Relaxed structures: Gd2O2Se

In Gd2O2Se, a fraction x of the Se atoms was replaced by S. Every composition used one cell of 20 atoms with 4 of these sites, and the atoms and the lattice relaxed.

Gd4O4SeS (P2/m), spin-polarized, relaxed in PBE (VASP):
{"group": "P2/m", "cell": {"a": 6.738, "b": 3.886, "c": 6.802, "beta": 90.06}, "sites": [["Gd", "2m", 0.3361, 0, 0.7175], ["Gd", "2n", 0.169, 0.5, 0.2885], ["O", "2m", 0.3343, 0, 0.3735], ["O", "2n", 0.1677, 0.5, 0.6284], ["S", "1e", 0.5, 0.5, 0], ["Se", "1a", 0, 0, 0]]}
